Relaxed structures: CdHfN2

In CdHfN2, every Hf atom was replaced by C, Ti, Zr or Sn. Each began in the structure of CdHfN2, and the atoms and the lattice relaxed within its symmetry.

CdHfN2 (R-3m), relaxed in AM05 (VASP):
{"group": "R-3m", "cell": {"a": 3.27, "c": 16.12}, "sites": [["Cd", "3a", 0, 0, 0], ["Hf", "3b", 0, 0, 0.5], ["N", "6c", 0, 0, 0.2364]]}

CdCN2 (R-3m), unstable to distortion according to a learned potential, relaxed in r2SCAN (our DFT code):
{"group": "R-3m", "cell": {"a": 2.692, "c": 16.732}, "sites": [["C", "3b", 0, 0, 0.5], ["Cd", "3a", 0, 0, 0], ["N", "6c", 0, 0, 0.219]]}

CdCN2 (R-3m), unstable to distortion according to a learned potential, relaxed in PBEsol (our DFT code):
{"group": "R-3m", "cell": {"a": 2.66, "c": 16.998}, "sites": [["C", "3b", 0, 0, 0.5], ["Cd", "3a", 0, 0, 0], ["N", "6c", 0, 0, 0.2174]]}

CdCN2 (R-3m), unstable to distortion according to a learned potential, relaxed in AM05 (VASP):
{"group": "R-3m", "cell": {"a": 2.656, "c": 17.156}, "sites": [["C", "3b", 0, 0, 0.5], ["Cd", "3a", 0, 0, 0], ["N", "6c", 0, 0, 0.2167]]}

CdCN2 (R-3m), unstable to distortion according to a learned potential, relaxed in r2SCAN+SOC (our DFT code):
{"group": "R-3m", "cell": {"a": 2.692, "c": 16.736}, "sites": [["C", "3b", 0, 0, 0.5], ["Cd", "3a", 0, 0, 0], ["N", "6c", 0, 0, 0.219]]}

CdCN2 (R-3m), unstable to distortion according to a learned potential, relaxed in LDA (SIESTA):
{"group": "R-3m", "cell": {"a": 2.657, "c": 16.895}, "sites": [["C", "3b", 0, 0, 0.5], ["Cd", "3a", 0, 0, 0], ["N", "6c", 0, 0, 0.2177]]}

CdTiN2 (R-3m), unstable to distortion according to a learned potential, relaxed in r2SCAN (our DFT code):
{"group": "R-3m", "cell": {"a": 3.114, "c": 16.192}, "sites": [["Cd", "3a", 0, 0, 0], ["N", "6c", 0, 0, 0.2336], ["Ti", "3b", 0, 0, 0.5]]}

CdTiN2 (R-3m), unstable to distortion according to a learned potential, relaxed in AM05 (VASP):
{"group": "R-3m", "cell": {"a": 3.101, "c": 16.134}, "sites": [["Cd", "3a", 0, 0, 0], ["N", "6c", 0, 0, 0.2331], ["Ti", "3b", 0, 0, 0.5]]}

CdTiN2 (R-3m), unstable to distortion according to a learned potential, relaxed in r2SCAN+SOC (our DFT code):
{"group": "R-3m", "cell": {"a": 3.114, "c": 16.19}, "sites": [["Cd", "3a", 0, 0, 0], ["N", "6c", 0, 0, 0.2336], ["Ti", "3b", 0, 0, 0.5]]}

CdTiN2 (R-3m), unstable to distortion according to a learned potential, relaxed in LDA (SIESTA):
{"group": "R-3m", "cell": {"a": 3.086, "c": 15.992}, "sites": [["Cd", "3a", 0, 0, 0], ["N", "6c", 0, 0, 0.2335], ["Ti", "3b", 0, 0, 0.5]]}

CdZrN2 (R-3m), relaxed in r2SCAN (our DFT code):
{"group": "R-3m", "cell": {"a": 3.319, "c": 16.209}, "sites": [["Cd", "3a", 0, 0, 0], ["N", "6c", 0, 0, 0.2376], ["Zr", "3b", 0, 0, 0.5]]}

CdZrN2 (R-3m), relaxed in AM05 (VASP):
{"group": "R-3m", "cell": {"a": 3.307, "c": 16.064}, "sites": [["Cd", "3a", 0, 0, 0], ["N", "6c", 0, 0, 0.2373], ["Zr", "3b", 0, 0, 0.5]]}

CdZrN2 (R-3m), relaxed in r2SCAN+SOC (our DFT code):
{"group": "R-3m", "cell": {"a": 3.318, "c": 16.206}, "sites": [["Cd", "3a", 0, 0, 0], ["N", "6c", 0, 0, 0.2376], ["Zr", "3b", 0, 0, 0.5]]}

CdZrN2 (R-3m), relaxed in LDA (SIESTA):
{"group": "R-3m", "cell": {"a": 3.291, "c": 15.919}, "sites": [["Cd", "3a", 0, 0, 0], ["N", "6c", 0, 0, 0.238], ["Zr", "3b", 0, 0, 0.5]]}

CdSnN2 (R-3m), relaxed in r2SCAN (our DFT code):
{"group": "R-3m", "cell": {"a": 3.255, "c": 16.639}, "sites": [["Cd", "3a", 0, 0, 0], ["N", "6c", 0, 0, 0.2382], ["Sn", "3b", 0, 0, 0.5]]}

CdSnN2 (R-3m), relaxed in PBEsol (our DFT code):
{"group": "R-3m", "cell": {"a": 3.251, "c": 16.577}, "sites": [["Cd", "3a", 0, 0, 0], ["N", "6c", 0, 0, 0.2388], ["Sn", "3b", 0, 0, 0.5]]}

CdSnN2 (R-3m), relaxed in AM05 (VASP):
{"group": "R-3m", "cell": {"a": 3.252, "c": 16.625}, "sites": [["Cd", "3a", 0, 0, 0], ["N", "6c", 0, 0, 0.2384], ["Sn", "3b", 0, 0, 0.5]]}

CdSnN2 (R-3m), relaxed in r2SCAN+SOC (our DFT code):
{"group": "R-3m", "cell": {"a": 3.254, "c": 16.639}, "sites": [["Cd", "3a", 0, 0, 0], ["N", "6c", 0, 0, 0.2382], ["Sn", "3b", 0, 0, 0.5]]}

CdSnN2 (R-3m), relaxed in LDA (SIESTA):
{"group": "R-3m", "cell": {"a": 3.246, "c": 16.496}, "sites": [["Cd", "3a", 0, 0, 0], ["N", "6c", 0, 0, 0.24], ["Sn", "3b", 0, 0, 0.5]]}

CdTiN2 (R-3m), held on the lattice of CdHfN2, relaxed in r2SCAN (our DFT code):
{"group": "R-3m", "cell": {"a": 3.286, "c": 16.266}, "sites": [["Cd", "3a", 0, 0, 0], ["N", "6c", 0, 0, 0.2323], ["Ti", "3b", 0, 0, 0.5]]}

CdTiN2 (R-3m), held on the lattice of CdHfN2, relaxed in PBEsol (our DFT code):
{"group": "R-3m", "cell": {"a": 3.276, "c": 16.1}, "sites": [["Cd", "3a", 0, 0, 0], ["N", "6c", 0, 0, 0.232], ["Ti", "3b", 0, 0, 0.5]]}

CdTiN2 (R-3m), held on the lattice of CdHfN2, relaxed in AM05 (VASP):
{"group": "R-3m", "cell": {"a": 3.27, "c": 16.121}, "sites": [["Cd", "3a", 0, 0, 0], ["N", "6c", 0, 0, 0.2318], ["Ti", "3b", 0, 0, 0.5]]}

CdTiN2 (R-3m), held on the lattice of CdHfN2, relaxed in r2SCAN+SOC (our DFT code):
{"group": "R-3m", "cell": {"a": 3.284, "c": 16.265}, "sites": [["Cd", "3a", 0, 0, 0], ["N", "6c", 0, 0, 0.2323], ["Ti", "3b", 0, 0, 0.5]]}

CdTiN2 (R-3m), held on the lattice of CdHfN2, relaxed in LDA (SIESTA):
{"group": "R-3m", "cell": {"a": 3.253, "c": 15.976}, "sites": [["Cd", "3a", 0, 0, 0], ["N", "6c", 0, 0, 0.2323], ["Ti", "3b", 0, 0, 0.5]]}
